Relaxed structures: CO2

Hydrostatic pressure was applied to CO2. The atoms and the lattice relaxed at each pressure.

CO2 (R-3m), relaxed in rVV10 (our DFT code) (doubtful: two programs disagree under rVV10):
{"group": "R-3m", "cell": {"a": 5.216, "c": 5.375}, "sites": [["C", "3a", 0, 0, 0], ["O", "6c", 0, 0, 0.2182]]}

CO2 (R-3m), relaxed in LDA (ABINIT):
{"group": "R-3m", "cell": {"a": 4.957, "c": 5.233}, "sites": [["C", "3a", 0, 0, 0], ["O", "6c", 0, 0, 0.222]]}

CO2 (R-3m), relaxed in PBEsol+D3(BJ) (SIESTA):
{"group": "R-3m", "cell": {"a": 5.178, "c": 5.055}, "sites": [["C", "3a", 0, 0, 0], ["O", "6c", 0, 0, 0.2353]]}

CO2 (R-3m), at 1.5 GPa, relaxed in rVV10 (our DFT code) (doubtful: two programs disagree under rVV10):
{"group": "R-3m", "cell": {"a": 5.025, "c": 5.202}, "sites": [["C", "3a", 0, 0, 0], ["O", "6c", 0, 0, 0.2253]]}

CO2 (R-3m), at 1.5 GPa, relaxed in r2SCAN+D3(BJ) (our DFT code) (doubtful: two programs disagree under rVV10):
{"group": "R-3m", "cell": {"a": 5.009, "c": 5.196}, "sites": [["C", "3a", 0, 0, 0], ["O", "6c", 0, 0, 0.2232]]}

CO2 (R-3m), at 1.5 GPa, relaxed in PBEsol+D3(BJ) (SIESTA):
{"group": "R-3m", "cell": {"a": 4.984, "c": 4.996}, "sites": [["C", "3a", 0, 0, 0], ["O", "6c", 0, 0, 0.2378]]}

CO2 (R-3m), at 3 GPa, relaxed in HSE06+D3 (VASP) (doubtful: two programs disagree under rVV10):
{"group": "R-3m", "cell": {"a": 4.998, "c": 5.139}, "sites": [["C", "3a", 0, 0, 0], ["O", "6c", 0, 0, 0.2259]]}

CO2 (R-3m), at 3 GPa, relaxed in rVV10 (our DFT code) (doubtful: two programs disagree under rVV10):
{"group": "R-3m", "cell": {"a": 4.911, "c": 5.113}, "sites": [["C", "3a", 0, 0, 0], ["O", "6c", 0, 0, 0.229]]}

CO2 (R-3m), at 3 GPa, relaxed in r2SCAN+D3(BJ) (our DFT code) (doubtful: two programs disagree under rVV10):
{"group": "R-3m", "cell": {"a": 4.892, "c": 5.102}, "sites": [["C", "3a", 0, 0, 0], ["O", "6c", 0, 0, 0.2272]]}

CO2 (R-3m), at 3 GPa, relaxed in PBEsol+D3(BJ) (SIESTA):
{"group": "R-3m", "cell": {"a": 4.861, "c": 4.952}, "sites": [["C", "3a", 0, 0, 0], ["O", "6c", 0, 0, 0.2397]]}

CO2 (R-3m), at 6 GPa, relaxed in HSE06+D3 (VASP):
{"group": "R-3m", "cell": {"a": 4.811, "c": 5.016}, "sites": [["C", "3a", 0, 0, 0], ["O", "6c", 0, 0, 0.2312]]}

CO2 (R-3m), at 6 GPa, relaxed in rVV10 (our DFT code):
{"group": "R-3m", "cell": {"a": 4.761, "c": 5.005}, "sites": [["C", "3a", 0, 0, 0], ["O", "6c", 0, 0, 0.2337]]}

CO2 (R-3m), at 6 GPa, relaxed in r2SCAN+D3(BJ) (our DFT code):
{"group": "R-3m", "cell": {"a": 4.738, "c": 4.989}, "sites": [["C", "3a", 0, 0, 0], ["O", "6c", 0, 0, 0.2321]]}

CO2 (R-3m), at 6 GPa, relaxed in LDA (ABINIT):
{"group": "R-3m", "cell": {"a": 4.601, "c": 4.924}, "sites": [["C", "3a", 0, 0, 0], ["O", "6c", 0, 0, 0.2355]]}

CO2 (R-3m), at 6 GPa, relaxed in PBEsol+D3(BJ) (SIESTA):
{"group": "R-3m", "cell": {"a": 4.696, "c": 4.887}, "sites": [["C", "3a", 0, 0, 0], ["O", "6c", 0, 0, 0.2426]]}
